Relaxed structures: TiSn2SSe5

A uniaxial stress strained TiSn2SSe5 along [11-20]. Positive strain is tensile. The atoms and the rest of the lattice relaxed, so that the only stress is the imposed one.

TiSn2SSe5 (P3m1), relaxed in PBE+D3(BJ) (GPAW):
{"group": "P3m1", "cell": {"a": 3.702, "c": 17.796}, "sites": [["S", "1a", 0, 0, 0.5831], ["Se", "1a", 0, 0, 0.24], ["Se", "1a", 0, 0, 0.9167], ["Se", "1c", "2/3", "1/3", 0.0816], ["Se", "1c", "2/3", "1/3", 0.4237], ["Se", "1c", "2/3", "1/3", 0.7575], ["Sn", "1b", "1/3", "2/3", 0.332], ["Sn", "1b", "1/3", "2/3", 0.666], ["Ti", "1b", "1/3", "2/3", 0.9993]]}

TiSn2SSe5 (P3m1), relaxed in rev-vdW-DF2 (VASP):
{"group": "P3m1", "cell": {"a": 3.728, "c": 18.153}, "sites": [["S", "1a", 0, 0, 0.5841], ["Se", "1a", 0, 0, 0.2418], ["Se", "1a", 0, 0, 0.9184], ["Se", "1c", "2/3", "1/3", 0.0798], ["Se", "1c", "2/3", "1/3", 0.4227], ["Se", "1c", "2/3", "1/3", 0.7558], ["Sn", "1b", "1/3", "2/3", 0.3324], ["Sn", "1b", "1/3", "2/3", 0.6657], ["Ti", "1b", "1/3", "2/3", 0.9992]]}

TiSn2SSe5 (P3m1), relaxed in LDA (CP2K):
{"group": "P3m1", "cell": {"a": 3.679, "c": 17.402}, "sites": [["S", "1a", 0, 0, 0.5818], ["Se", "1a", 0, 0, 0.2401], ["Se", "1a", 0, 0, 0.9165], ["Se", "1c", "2/3", "1/3", 0.0818], ["Se", "1c", "2/3", "1/3", 0.4246], ["Se", "1c", "2/3", "1/3", 0.7576], ["Sn", "1b", "1/3", "2/3", 0.3326], ["Sn", "1b", "1/3", "2/3", 0.6658], ["Ti", "1b", "1/3", "2/3", 0.9992]]}

TiSn2SSe5 (P3m1), -1.5% uniaxial strain along [11-20], relaxed in r2SCAN+D3(BJ) (VASP) (doubtful: the cells may differ in a second way, such as a distortion that only some of them made, so their differences needn't come from the stated change):
{"group": "Cm", "cell": {"a": 6.458, "b": 3.66, "c": 18.396, "beta": 90.24}, "sites": [["S", "2a", 0.3338, 0, 0.4135], ["Se", "2a", 0.1656, 0.5, 0.9217], ["Se", "2a", 0.1662, 0.5, 0.2466], ["Se", "2a", 0.1673, 0.5, 0.5798], ["Se", "2a", 0.3323, 0, 0.0802], ["Se", "2a", 0.3337, 0, 0.7555], ["Sn", "2a", 0.0005, 0, 0.6676], ["Sn", "2a", 0.4997, 0.5, 0.3342], ["Ti", "2a", 0.0009, 0, 0.0009]]}

TiSn2SSe5 (P3m1), -1.5% uniaxial strain along [11-20], relaxed in PBE+D3(BJ) (GPAW):
{"group": "Cm", "cell": {"a": 6.432, "b": 3.645, "c": 17.885, "beta": 90.31}, "sites": [["S", "2a", 0.3339, 0, 0.4168], ["Se", "2a", 0.1662, 0.5, 0.9182], ["Se", "2a", 0.1666, 0.5, 0.2424], ["Se", "2a", 0.167, 0.5, 0.5765], ["Se", "2a", 0.3329, 0, 0.0834], ["Se", "2a", 0.3333, 0, 0.76], ["Sn", "2a", 0.0001, 0, 0.6681], ["Sn", "2a", 0.5, 0.5, 0.3339], ["Ti", "2a", 0, 0, 0.0007]]}

TiSn2SSe5 (P3m1), -1.5% uniaxial strain along [11-20], relaxed in LDA (CP2K) (doubtful: the cells may differ in a second way, such as a distortion that only some of them made, so their differences needn't come from the stated change):
{"group": "Cm", "cell": {"a": 6.385, "b": 3.624, "c": 17.58, "beta": 90.22}, "sites": [["S", "2a", 0.3338, 0, 0.4178], ["Se", "2a", 0.1668, 0.5, 0.243], ["Se", "2a", 0.1669, 0.5, 0.9182], ["Se", "2a", 0.1669, 0.5, 0.5758], ["Se", "2a", 0.3328, 0, 0.0834], ["Se", "2a", 0.333, 0, 0.7594], ["Sn", "2a", 0.4999, 0.5, 0.6674], ["Sn", "2a", 0.5, 0.5, 0.3343], ["Ti", "2a", 0.5, 0.5, 0.0007]]}

TiSn2SSe5 (P3m1), +1.5% uniaxial strain along [11-20], relaxed in r2SCAN+D3(BJ) (VASP) (doubtful):
{"group": "Cm", "cell": {"a": 6.415, "b": 3.771, "c": 18.236, "beta": 90.2}, "sites": [["S", "2a", 0.1671, 0.5, 0.4135], ["Se", "2a", 0.167, 0.5, 0.0799], ["Se", "2a", 0.167, 0.5, 0.7554], ["Se", "2a", 0.3329, 0, 0.2467], ["Se", "2a", 0.3338, 0, 0.5797], ["Se", "2a", 0.3338, 0, 0.9221], ["Sn", "2a", 0.0004, 0, 0.6675], ["Sn", "2a", 0.4997, 0.5, 0.3342], ["Ti", "2a", 0.4983, 0.5, 0.0009]]}

TiSn2SSe5 (P3m1), +1.5% uniaxial strain along [11-20], relaxed in PBE+D3(BJ) (GPAW):
{"group": "Cm", "cell": {"a": 6.396, "b": 3.756, "c": 17.654, "beta": 90.23}, "sites": [["S", "2a", 0.1672, 0.5, 0.417], ["Se", "2a", 0.1659, 0.5, 0.0832], ["Se", "2a", 0.1664, 0.5, 0.7604], ["Se", "2a", 0.3332, 0, 0.9185], ["Se", "2a", 0.3333, 0, 0.2421], ["Se", "2a", 0.3336, 0, 0.5761], ["Sn", "2a", 0, 0, 0.6681], ["Sn", "2a", 0.5, 0.5, 0.3338], ["Ti", "2a", 0.0005, 0, 0.0008]]}

TiSn2SSe5 (P3m1), +1.5% uniaxial strain along [11-20], relaxed in LDA (CP2K) (doubtful: the cells may differ in a second way, such as a distortion that only some of them made, so their differences needn't come from the stated change):
{"group": "Cm", "cell": {"a": 6.353, "b": 3.734, "c": 17.3, "beta": 90.24}, "sites": [["S", "2a", 0.1672, 0.5, 0.4186], ["Se", "2a", 0.1641, 0.5, 0.0834], ["Se", "2a", 0.1669, 0.5, 0.7598], ["Se", "2a", 0.3313, 0, 0.9182], ["Se", "2a", 0.3331, 0, 0.2426], ["Se", "2a", 0.3339, 0, 0.5749], ["Sn", "2a", 0.0004, 0, 0.6672], ["Sn", "2a", 0.4998, 0.5, 0.3345], ["Ti", "2a", 0.0033, 0, 0.0009]]}

TiSn2SSe5 (P3m1), +3% uniaxial strain along [11-20], relaxed in r2SCAN+D3(BJ) (VASP) (doubtful: the cells may differ in a second way, such as a distortion that only some of them made, so their differences needn't come from the stated change):
{"group": "Cm", "cell": {"a": 6.392, "b": 3.827, "c": 18.157, "beta": 90.39}, "sites": [["S", "2a", 0.167, 0.5, 0.4136], ["Se", "2a", 0.1661, 0.5, 0.0797], ["Se", "2a", 0.1669, 0.5, 0.7553], ["Se", "2a", 0.3316, 0, 0.2469], ["Se", "2a", 0.3333, 0, 0.9222], ["Se", "2a", 0.3336, 0, 0.5796], ["Sn", "2a", 0.0002, 0, 0.6674], ["Sn", "2a", 0.4986, 0.5, 0.3344], ["Ti", "2a", 0.0028, 0, 0.0009]]}

TiSn2SSe5 (P3m1), +3% uniaxial strain along [11-20], relaxed in PBE+D3(BJ) (GPAW):
{"group": "Cm", "cell": {"a": 6.38, "b": 3.812, "c": 17.542, "beta": 90.46}, "sites": [["S", "2a", 0.1677, 0.5, 0.4173], ["Se", "2a", 0.1629, 0.5, 0.083], ["Se", "2a", 0.1669, 0.5, 0.7604], ["Se", "2a", 0.3302, 0, 0.9184], ["Se", "2a", 0.333, 0, 0.2422], ["Se", "2a", 0.3343, 0, 0.5758], ["Sn", "2a", 0.0005, 0, 0.668], ["Sn", "2a", 0.4998, 0.5, 0.3341], ["Ti", "2a", 0.0047, 0, 0.0008]]}

TiSn2SSe5 (P3m1), +3% uniaxial strain along [11-20], relaxed in rev-vdW-DF2 (VASP) (doubtful: the cells may differ in a second way, such as a distortion that only some of them made, so their differences needn't come from the stated change):
{"group": "Cm", "cell": {"a": 6.424, "b": 3.84, "c": 17.931, "beta": 90.46}, "sites": [["S", "2a", 0.1668, 0.5, 0.4165], ["Se", "2a", 0.1626, 0.5, 0.0811], ["Se", "2a", 0.1664, 0.5, 0.7582], ["Se", "2a", 0.3304, 0, 0.9202], ["Se", "2a", 0.3319, 0, 0.2443], ["Se", "2a", 0.3338, 0, 0.5768], ["Sn", "2a", 0, 0, 0.6674], ["Sn", "2a", 0.4988, 0.5, 0.3346], ["Ti", "2a", 0.0093, 0, 0.0009]]}

TiSn2SSe5 (P3m1), +3% uniaxial strain along [11-20], relaxed in LDA (CP2K) (doubtful: the cells may differ in a second way, such as a distortion that only some of them made, so their differences needn't come from the stated change):
{"group": "Cm", "cell": {"a": 6.332, "b": 3.789, "c": 17.184, "beta": 90.43}, "sites": [["S", "2a", 0.1674, 0.5, 0.4191], ["Se", "2a", 0.1664, 0.5, 0.0835], ["Se", "2a", 0.1672, 0.5, 0.7596], ["Se", "2a", 0.333, 0, 0.2427], ["Se", "2a", 0.3342, 0, 0.9184], ["Se", "2a", 0.3346, 0, 0.5743], ["Sn", "2a", 0.0008, 0, 0.6668], ["Sn", "2a", 0.4995, 0.5, 0.3348], ["Ti", "2a", 0.4969, 0.5, 0.0008]]}

TiSn2SSe5 (P3m1), +3% uniaxial strain along [11-20], other dimensions held, relaxed in r2SCAN+D3(BJ) (VASP) (doubtful: the cells may differ in a second way, such as a distortion that only some of them made, so their differences needn't come from the stated change):
{"group": "Cm", "cell": {"a": 6.435, "b": 3.827, "c": 18.314, "beta": 90.0}, "sites": [["S", "2a", 0.1668, 0.5, 0.5876], ["Se", "2a", 0.1655, 0.5, 0.9211], ["Se", "2a", 0.1674, 0.5, 0.2452], ["Se", "2a", 0.3337, 0, 0.7526], ["Se", "2a", 0.3347, 0, 0.0769], ["Se", "2a", 0.3361, 0, 0.4192], ["Sn", "2a", 0.0017, 0, 0.3323], ["Sn", "2a", 0.4996, 0.5, 0.666], ["Ti", "2a", 0.4945, 0.5, 0.9992]]}

TiSn2SSe5 (P3m1), +3% uniaxial strain along [11-20], other dimensions held, relaxed in PBE+D3(BJ) (GPAW):
{"group": "Cm", "cell": {"a": 6.41, "b": 3.812, "c": 17.803, "beta": 90.0}, "sites": [["S", "2a", 0.1669, 0.5, 0.5842], ["Se", "2a", 0.1664, 0.5, 0.9178], ["Se", "2a", 0.1667, 0.5, 0.2409], ["Se", "2a", 0.3348, 0, 0.7567], ["Se", "2a", 0.3364, 0, 0.4228], ["Se", "2a", 0.3367, 0, 0.0801], ["Sn", "2a", 0.0002, 0, 0.6662], ["Sn", "2a", 0.0015, 0, 0.332], ["Ti", "2a", 0.4906, 0.5, 0.9993]]}

TiSn2SSe5 (P3m1), +3% uniaxial strain along [11-20], other dimensions held, relaxed in LDA (CP2K) (doubtful: the cells may differ in a second way, such as a distortion that only some of them made, so their differences needn't come from the stated change):
{"group": "Cm", "cell": {"a": 6.372, "b": 3.789, "c": 17.415, "beta": 90.0}, "sites": [["S", "2a", 0.1662, 0.5, 0.5825], ["Se", "2a", 0.1662, 0.5, 0.9177], ["Se", "2a", 0.1667, 0.5, 0.2412], ["Se", "2a", 0.3339, 0, 0.7565], ["Se", "2a", 0.3361, 0, 0.424], ["Se", "2a", 0.3362, 0, 0.0805], ["Sn", "2a", 0.0014, 0, 0.3328], ["Sn", "2a", 0.4992, 0.5, 0.6656], ["Ti", "2a", 0.4942, 0.5, 0.9993]]}
